Relaxed structures: NiBi2PtO6

One point defect at a time was put into NiBi2PtO6: O vacancy (3-fold site); O vacancy (2-fold site); H interstitial. The perfect cell has 30 atoms. Its lattice was held, and the atoms relaxed.

NiBi2PtO6 (R3), spin-polarized, relaxed in HSE06:
{"group": "R3", "cell": {"a": 5.621, "c": 13.739}, "sites": [["Bi", "3a", 0, 0, 0.0028], ["Bi", "3a", 0, 0, 0.4972], ["Ni", "3a", 0, 0, 0.2251], ["O", "9b", 0.0978, 0.3511, 0.7893], ["O", "9b", 0.1025, 0.7397, 0.2911], ["Pt", "3a", 0, 0, 0.7166]]}

NiBi2PtO6 (R3), spin-polarized, relaxed in PBEsol:
{"group": "R3", "cell": {"a": 5.63, "c": 13.334}, "sites": [["Bi", "3a", 0, 0, 0.4902], ["Bi", "3a", 0, 0, 0.9949], ["Ni", "3a", 0, 0, 0.2263], ["O", "9b", 0.0958, 0.7379, 0.2918], ["O", "9b", 0.0962, 0.3574, 0.7921], ["Pt", "3a", 0, 0, 0.7199]]}

NiBi2PtO6 (R3), spin-polarized, relaxed in r2SCAN:
{"group": "R3", "cell": {"a": 5.641, "c": 13.581}, "sites": [["Bi", "3a", 0, 0, 0.0012], ["Bi", "3a", 0, 0, 0.506], ["Ni", "3a", 0, 0, 0.7745], ["O", "9b", 0.0217, 0.4308, 0.5425], ["O", "9b", 0.0267, 0.5942, 0.042], ["Pt", "3a", 0, 0, 0.2817]]}

A neutral O vacancy (3-fold site) in NiBi2PtO6 (R3), 30-atom cell, spin-polarized, relaxed in HSE06:
29
Lattice="-5.621 0 0 2.8105 -4.868 0 0 0 13.7393" pbc="T T T"
Bi -5.598 -0.022 0.03
Pt -0.008 -3.297 0.658
O -1.279 -4.553 1.594
O 1.684 -3.779 1.652
O -0.463 -1.635 1.74
Bi -2.696 -1.726 2.384
Ni -5.586 -0.041 3.056
O -2.217 -3.229 3.848
O -1.796 -0.452 4.09
O -4.433 -1.288 4.155
Bi -0.01 -3.135 4.567
Pt -2.897 -1.48 5.458
O -1.114 -2.013 6.343
O 1.505 -2.889 6.378
Bi 2.752 -4.836 6.765
Ni 0.024 -3.127 7.75
O 1.334 -4.5 8.489
O -1.698 -3.746 8.538
O 0.497 -1.426 8.556
Bi -2.796 -1.624 9.183
Pt -2.793 -4.849 9.805
O -3.244 -3.145 10.806
O -1.263 -1.193 10.804
O -3.933 -0.471 10.814
Bi 0.006 -3.251 11.405
Ni -2.817 -1.633 12.243
O 0.425 -4.723 13.084
O -1.523 -2.923 13.132
O 1.055 -2.152 13.135

A neutral O vacancy (3-fold site) in NiBi2PtO6 (R3), 30-atom cell, spin-polarized, relaxed in PBEsol:
29
Lattice="-5.6304 0 0 2.8152 -4.8761 0 0 0 13.3338" pbc="T T T"
Pt -0.007 -3.299 0.694
O -1.278 -4.593 1.635
O 1.731 -3.758 1.662
O -0.484 -1.587 1.716
Bi -2.775 -1.709 2.231
Ni 0.01 -0.018 2.993
O -2.311 -3.24 3.848
O -4.442 -1.259 4.005
O -1.787 -0.415 3.98
Bi -0.029 -3.196 4.382
Pt -2.913 -1.462 5.326
O 1.491 -2.89 6.184
O -1.115 -1.997 6.192
Bi -2.813 -4.859 6.448
Ni 0.031 -3.16 7.525
O 1.302 -4.519 8.247
O -1.694 -3.733 8.265
O 0.531 -1.445 8.28
Bi -2.779 -1.621 8.777
Pt -2.789 -4.863 9.546
O -3.27 -3.134 10.519
O -1.254 -1.253 10.519
O -3.882 -0.47 10.519
Bi 0.015 -3.26 10.981
Ni -2.812 -1.643 11.878
O 0.472 -4.773 12.735
O -1.548 -2.941 12.753
O 1.068 -2.125 12.764
Bi 0.011 -0.037 13.276

A neutral O vacancy (3-fold site) in NiBi2PtO6 (R3), 30-atom cell, spin-polarized, relaxed in r2SCAN:
29
Lattice="-5.6413 0 0 2.8206 -4.8855 0 0 0 13.5813" pbc="T T T"
Pt -0.006 -3.306 0.681
O -1.289 -4.581 1.623
O 1.715 -3.78 1.667
O -0.469 -1.616 1.745
Bi -2.744 -1.725 2.313
Ni -5.621 -0.023 3.035
O -2.281 -3.229 3.858
O -1.795 -0.428 4.048
O -4.445 -1.265 4.087
Bi -0.014 -3.17 4.465
Pt -2.915 -1.465 5.412
O 1.492 -2.903 6.288
O -1.115 -2.016 6.286
Bi 2.785 -4.869 6.633
Ni 0.027 -3.154 7.651
O 1.321 -4.521 8.395
O -1.695 -3.753 8.433
O 0.513 -1.45 8.446
Bi -2.795 -1.633 9.013
Pt -2.798 -4.875 9.711
O -3.263 -3.15 10.703
O -1.267 -1.231 10.701
O -3.915 -0.479 10.707
Bi 0.013 -3.267 11.234
Ni -2.821 -1.642 12.1
O 0.447 -4.761 12.951
O -1.54 -2.936 12.987
O 1.07 -2.144 12.994
Bi -5.618 -0.028 13.569

A neutral O vacancy (2-fold site) in NiBi2PtO6 (R3), 30-atom cell, spin-polarized, relaxed in HSE06:
29
Lattice="-5.621 0 0 2.8105 -4.868 0 0 0 13.7393" pbc="T T T"
Bi -5.574 -0.019 0.031
Pt 0.036 -3.252 0.734
O -1.236 -4.496 1.728
O 1.731 -3.721 1.728
O -0.449 -1.545 1.725
Bi -2.776 -1.627 2.216
Ni -0.002 -0.007 3.098
O -2.368 -3.104 3.997
O -1.773 -0.527 4.001
O -4.364 -1.291 4.051
Bi 0.034 -3.224 4.527
Pt -2.823 -1.653 5.266
O -1.087 -2.127 6.161
O -0.469 -4.829 6.319
O 1.519 -2.913 6.25
Bi -5.467 -0.005 6.789
Ni -0.112 -3.144 7.563
O -1.86 -3.677 8.466
O 0.419 -1.51 8.508
Bi -2.866 -1.517 9.337
Pt 2.607 -4.836 9.679
O -3.34 -3.136 10.72
O -1.23 -1.281 10.843
O -3.75 -0.465 11
Bi -0.011 -3.263 11.432
Ni -2.757 -1.591 12.304
O 0.529 -4.724 13.242
O -1.483 -2.899 13.21
O 1.109 -2.112 13.246

A neutral O vacancy (2-fold site) in NiBi2PtO6 (R3), 30-atom cell, spin-polarized, relaxed in PBEsol:
29
Lattice="-5.6304 0 0 2.8152 -4.8761 0 0 0 13.3338" pbc="T T T"
Pt 0.026 -3.259 0.734
O -1.257 -4.54 1.697
O 1.765 -3.728 1.697
O -0.462 -1.516 1.69
Bi -2.801 -1.635 2.077
Ni -0.001 -0.017 3.027
O -2.339 -3.154 3.912
O -4.371 -1.303 3.917
O -1.76 -0.493 3.901
Bi 0.013 -3.261 4.34
Pt -2.821 -1.655 5.171
O 1.526 -2.954 6.137
O -1.054 -2.088 6.069
O -0.48 -4.786 6.158
Bi -2.743 -4.858 6.539
Ni -0.071 -3.191 7.405
O -1.849 -3.637 8.254
O 0.471 -1.569 8.335
Bi -2.853 -1.512 8.918
Pt 2.639 -4.847 9.436
O -3.343 -3.115 10.421
O -1.248 -1.281 10.564
O -3.785 -0.477 10.653
Bi -0.007 -3.245 10.981
Ni -2.774 -1.592 11.926
O 0.527 -4.756 12.823
O -1.525 -2.903 12.806
O 1.109 -2.103 12.814
Bi -5.593 -0.017 13.257

A neutral O vacancy (2-fold site) in NiBi2PtO6 (R3), 30-atom cell, spin-polarized, relaxed in r2SCAN:
29
Lattice="-5.6413 0 0 2.8206 -4.8855 0 0 0 13.5813" pbc="T T T"
Pt 0.031 -3.266 0.736
O -1.252 -4.533 1.721
O 1.756 -3.735 1.72
O -0.453 -1.53 1.711
Bi -2.798 -1.632 2.154
Ni 0 -0.012 3.069
O -2.354 -3.142 3.971
O -4.375 -1.299 3.995
O -1.766 -0.511 3.962
Bi 0.024 -3.253 4.445
Pt -2.824 -1.658 5.237
O -1.06 -2.114 6.134
O 1.534 -2.947 6.22
O -0.475 -4.814 6.256
Bi -2.711 -4.869 6.696
Ni -0.089 -3.175 7.504
O -1.851 -3.667 8.39
O 0.449 -1.553 8.459
Bi -2.879 -1.518 9.16
Pt 2.62 -4.853 9.585
O -3.349 -3.129 10.607
O -1.248 -1.282 10.745
O -3.788 -0.474 10.859
Bi -0.019 -3.259 11.243
Ni -2.778 -1.597 12.149
O -1.508 -2.908 13.045
O 0.527 -4.763 13.081
O 1.112 -2.117 13.068
Bi -5.604 -0.02 13.553

A neutral H interstitial in NiBi2PtO6 (R3), 30-atom cell, spin-polarized, relaxed in HSE06:
31
Lattice="-5.621 0 0 2.8105 -4.868 0 0 0 13.7393" pbc="T T T"
Bi 0.034 -0.067 0.034
Pt 0.044 -3.217 0.738
O -1.222 -4.523 1.603
Bi -2.9 -1.71 1.781
O -0.379 -1.553 1.813
O 1.876 -3.742 1.965
Ni -5.374 -0.036 3.082
O -3.903 -1.31 3.799
Bi 0.253 -3.436 4.306
O -2.042 -3.363 4.398
O -1.185 -0.456 4.482
Pt -2.589 -1.647 5.26
O -0.276 -4.727 6.079
O 1.591 -2.809 6.055
Bi -2.822 -4.787 6.356
O -1.159 -1.951 6.646
Ni 0.091 -3.279 7.538
O 1.541 -4.432 8.246
Bi -2.435 -1.69 8.759
O -1.399 -3.64 8.944
O 0.455 -1.616 8.903
H 0.889 -2.139 9.611
Pt -2.877 -4.715 9.801
O -3.416 -2.938 10.511
O -1.632 -0.848 10.565
O -4.453 -0.279 11.325
Bi -0.319 -3.494 11.471
Ni -2.991 -1.641 12.057
O -1.693 -2.793 12.997
O 0.4 -4.713 13.114
O -4.266 -1.959 13.614

A neutral H interstitial in NiBi2PtO6 (R3), 30-atom cell, spin-polarized, relaxed in PBEsol:
31
Lattice="-5.6304 0 0 2.8152 -4.8761 0 0 0 13.3338" pbc="T T T"
Pt 0.015 -3.254 0.722
O -1.263 -4.561 1.587
Bi -2.882 -1.72 1.704
O -0.457 -1.579 1.755
O 1.678 -3.731 1.856
Ni -5.486 -0.06 2.928
O -4.128 -1.335 3.752
Bi 0.227 -3.36 4.118
O -2.162 -3.39 4.157
O -1.287 -0.41 4.241
Pt -2.657 -1.644 5.089
O 1.577 -2.848 5.931
Bi -2.749 -4.79 6.039
O -0.326 -4.74 5.989
O -1.111 -1.996 6.402
Ni 0.148 -3.273 7.334
O 1.544 -4.464 8.003
Bi -2.378 -1.6 8.346
O 0.573 -1.587 8.634
O -1.267 -3.611 8.805
H 1.065 -2.083 9.362
Pt -2.841 -4.701 9.555
O -3.464 -2.952 10.327
O -1.74 -0.689 10.312
Bi -0.124 -3.568 10.992
O -4.414 -0.306 11.068
Ni -2.905 -1.667 11.741
O 0.445 -4.824 12.807
O -1.653 -2.828 12.89
O -4.275 -2.01 13.174
Bi -5.566 -0.064 13.196

A neutral H interstitial in NiBi2PtO6 (R3), 30-atom cell, spin-polarized, relaxed in r2SCAN:
31
Lattice="-5.6413 0 0 2.8206 -4.8855 0 0 0 13.5813" pbc="T T T"
Pt 0.047 -3.238 0.739
O -1.233 -4.552 1.597
Bi -2.882 -1.718 1.746
O -0.403 -1.569 1.815
O 1.87 -3.766 1.96
Ni -5.401 -0.038 3.034
O -3.998 -1.344 3.776
Bi 0.276 -3.406 4.191
O -2.073 -3.386 4.33
O -1.206 -0.438 4.401
Pt -2.616 -1.645 5.203
O -0.306 -4.732 6.036
O 1.581 -2.827 6.004
Bi -2.786 -4.791 6.246
O -1.15 -1.962 6.581
Ni 0.102 -3.286 7.449
O 1.52 -4.458 8.157
Bi -2.44 -1.655 8.6
O 0.475 -1.623 8.787
O -1.377 -3.636 8.876
H 0.928 -2.132 9.499
Pt -2.888 -4.727 9.709
O -3.462 -2.953 10.439
O -1.678 -0.821 10.466
O -4.452 -0.297 11.226
Bi -0.27 -3.519 11.302
Ni -2.982 -1.664 11.921
O -1.709 -2.808 12.889
O 0.423 -4.766 12.977
O -4.266 -1.976 13.449
Bi -5.595 -0.06 13.543
